Computed properties of Rb2YScS4 (P-3m1)

The starting structure is a calculated one from the Open Quantum Materials Database.

Structure relaxed by r2SCAN in our DFT code. Also run on that structure: the hybrid HSE06 (VASP). Relaxed separately: PBEsol (our DFT code) and the machine-learned potential PET-MAD-S 1.6.

Computing times, on virtual CPUs of a shared AMD EPYC server
Method | k-points | One run
r2SCAN (our DFT code) | 7×7×2 | 22 s on 1 CPU
PBEsol (our DFT code) | 7×7×2 | 13 s on 1 CPU
r2SCAN+D3(BJ) (our DFT code) | 7×7×2 | 15 s on 1 CPU
SCAN+rVV10 (VASP) | 7×7×2 | not given
HSE06 (VASP) | 4×4×1 | not given
HISS (our DFT code) | 4×4×1 | 24 s on 1 CPU
HSE06+BSE (VASP) | 8×8×2 | not given
PET-MAD-S 1.6 | n/a | under 1 s on 1 CPU
One run is the wall time to compute the 8-atom cell from scratch, at fixed geometry with those k-points, plus any analysis of its bands, orbitals and charges, which differs between methods. The time of a method with +BSE in its name includes its semilocal bands and screening, but not the run whose gap it borrows.

The formation energy's elemental references include the S8 molecule.

Band gap (eV): r2SCAN gives 2.40, HSE06 gives 3.07, PBEsol gives 1.90
Formation energy (eV/atom): r2SCAN gives −2.095, PBEsol gives −1.846, PET-MAD-S 1.6 gives −2.109
Volume per atom (Å³): r2SCAN gives 25.85, PBEsol gives 24.92, PET-MAD-S 1.6 gives 25.89
Mean static permittivity: r2SCAN gives 12.5, PBEsol gives 13.5
Bulk modulus (GPa): PBEsol gives 49, PET-MAD-S 1.6 gives 48
Harmonic-mean electron mass (m_e): r2SCAN gives 0.800, PBEsol gives 0.664
Harmonic-mean hole mass (m_e): r2SCAN gives 0.68, PBEsol gives 0.62
Mean electronic permittivity: r2SCAN gives 4.77, PBEsol gives 5.44
Shear modulus (GPa): PBEsol gives 30, PET-MAD-S 1.6 gives 28

In r2SCAN the gap is indirect; the valence edge is mainly S p; the conduction edge is mainly Sc d. Excitons were added by the Bethe-Salpeter equation (HSE06+BSE, in VASP), on r2SCAN bands moved rigidly to the gap of HSE06. In tests, such excitons' binding energies lay 10 to 90% above those of published calculations. The ions are held still. In a polar crystal their screening weakens the real binding, at times severalfold if it is well under 1 eV. The equation's k-mesh and limited bands can put its refractive index 5% off, or 10% near the absorption edge. HSE06's gap is often 1 to 3 eV too narrow in a wide-gap crystal, and about 1 eV in a thin film, which puts the excitons too low by as much, and an index up to 15% too high. In HSE06+BSE, the lowest direct exciton's binding energy is 0.71 eV, the lowest bright exciton's energy is 2.87 eV and the mean refractive index at 589 nm is 2.51. The binding energy counts from the smallest direct gap, and that exciton is bright.

At 0 K, r2SCAN finds no imaginary vibration at the zone centre.

Trigonal, P-3m1 (No. 164), with a = 3.958 Å, c = 15.244 Å
S 2d (2/3, 1/3, 0.4112), 2d (2/3, 1/3, 0.0995)
Sc 1b (0, 0, 1/2)
Rb 2d (1/3, 2/3, 0.2551)
Y 1a (0, 0, 0)

Rb has 6 S at 3.29 to 3.30 Å; Y has 6 S at 2.74 Å; Sc has 6 S at 2.66 Å.